Relaxed structures: InSb

In InSb, one In atom in 16 was replaced by Pd or Pt. All runs used one cell of 32 atoms, in which the atoms and the lattice relaxed.

Pd substituting for In in InSb (F-43m), 1 in 16, spin-polarized, relaxed in r2SCAN (our DFT code):
{"group": "I-43m", "cell": {"a": 13.027}, "sites": [["In", "6b", 0, 0, 0.5], ["In", "24g", 0.0024, 0.2471, 0.7529], ["Pd", "2a", 0, 0, 0], ["Sb", "8c", 0.1151, 0.1151, 0.8849], ["Sb", "24g", 0.1255, 0.1255, 0.3738]]}

Pd substituting for In in InSb (F-43m), 1 in 16, spin-polarized, relaxed in PBEsol (our DFT code):
{"group": "I-43m", "cell": {"a": 12.944}, "sites": [["In", "6b", 0, 0, 0.5], ["In", "24g", 0.0045, 0.2469, 0.7531], ["Pd", "2a", 0, 0, 0], ["Sb", "8c", 0.1141, 0.1141, 0.8859], ["Sb", "24g", 0.1252, 0.1252, 0.3729]]}

Pd substituting for In in InSb (F-43m), 1 in 16, spin-polarized, relaxed in SOGGA (VASP):
{"group": "I-43m", "cell": {"a": 12.894}, "sites": [["In", "6b", 0, 0, 0.5], ["In", "24g", 0.0049, 0.2469, 0.7531], ["Pd", "2a", 0, 0, 0], ["Sb", "8c", 0.1138, 0.1138, 0.8862], ["Sb", "24g", 0.1252, 0.1252, 0.3728]]}

Pt substituting for In in InSb (F-43m), 1 in 16, relaxed in r2SCAN (our DFT code):
{"group": "I-43m", "cell": {"a": 13.029}, "sites": [["In", "6b", 0, 0, 0.5], ["In", "24g", 0.0019, 0.2471, 0.7529], ["Pt", "2a", 0, 0, 0], ["Sb", "8c", 0.1145, 0.1145, 0.8855], ["Sb", "24g", 0.1256, 0.1256, 0.374]]}

Pt substituting for In in InSb (F-43m), 1 in 16, relaxed in PBEsol (our DFT code):
{"group": "I-43m", "cell": {"a": 12.966}, "sites": [["In", "6b", 0, 0, 0.5], ["In", "24g", 0.0029, 0.2471, 0.7529], ["Pt", "2a", 0, 0, 0], ["Sb", "8c", 0.1142, 0.1142, 0.8858], ["Sb", "24g", 0.1255, 0.1255, 0.3736]]}

Pt substituting for In in InSb (F-43m), 1 in 16, relaxed in SOGGA (VASP):
{"group": "I-43m", "cell": {"a": 12.901}, "sites": [["In", "6b", 0, 0, 0.5], ["In", "24g", 0.0034, 0.2471, 0.7529], ["Pt", "2a", 0, 0, 0], ["Sb", "8c", 0.1141, 0.1141, 0.8859], ["Sb", "24g", 0.1254, 0.1254, 0.3733]]}
